Relaxed structures: ZrTiO4

In ZrTiO4, one Ti atom in 5 was replaced by Pd, In or Bi. All runs used one cell of 30 atoms, in which the atoms and the lattice relaxed.

Pd substituting for Ti in ZrTiO4 (I-4m2), 1 in 5, relaxed in PBEsol (VASP):
{"group": "I-4", "cell": {"a": 8.73, "c": 10.108}, "sites": [["O", "4e", 0, 0, 0.2133], ["O", "4f", 0, 0.5, 0.0554], ["O", "8g", 0.0978, 0.6987, 0.7136], ["O", "8g", 0.0997, 0.2006, 0.9448], ["O", "8g", 0.1002, 0.1987, 0.5564], ["O", "8g", 0.1034, 0.704, 0.285], ["Pd", "2c", 0, 0.5, 0.25], ["Ti", "8g", 0.0972, 0.2002, 0.7517], ["Zr", "2a", 0, 0, 0], ["Zr", "8g", 0.0996, 0.7014, 0.4998]]}

In substituting for Ti in ZrTiO4 (I-4m2), 1 in 5, spin-polarized, relaxed in PBEsol (VASP):
{"group": "I-4", "cell": {"a": 8.767, "c": 10.261}, "sites": [["In", "2c", 0, 0.5, 0.25], ["O", "4e", 0, 0, 0.2154], ["O", "4f", 0, 0.5, 0.0404], ["O", "8g", 0.0931, 0.196, 0.5546], ["O", "8g", 0.0997, 0.6946, 0.7176], ["O", "8g", 0.1099, 0.192, 0.9406], ["O", "8g", 0.1126, 0.7089, 0.2943], ["Ti", "8g", 0.101, 0.1971, 0.747], ["Zr", "2a", 0, 0, 0], ["Zr", "8g", 0.1043, 0.7013, 0.5033]]}

Bi substituting for Ti in ZrTiO4 (I-4m2), 1 in 5, spin-polarized, relaxed in PBEsol (VASP):
{"group": "I-4", "cell": {"a": 8.779, "c": 10.391}, "sites": [["Bi", "2c", 0, 0.5, 0.25], ["O", "4e", 0, 0, 0.2142], ["O", "4f", 0, 0.5, 0.0351], ["O", "8g", 0.0923, 0.1972, 0.5547], ["O", "8g", 0.1003, 0.6987, 0.7146], ["O", "8g", 0.107, 0.1916, 0.9377], ["O", "8g", 0.1128, 0.7124, 0.3014], ["Ti", "8g", 0.0907, 0.1991, 0.7466], ["Zr", "2a", 0, 0, 0], ["Zr", "8g", 0.1069, 0.7038, 0.507]]}
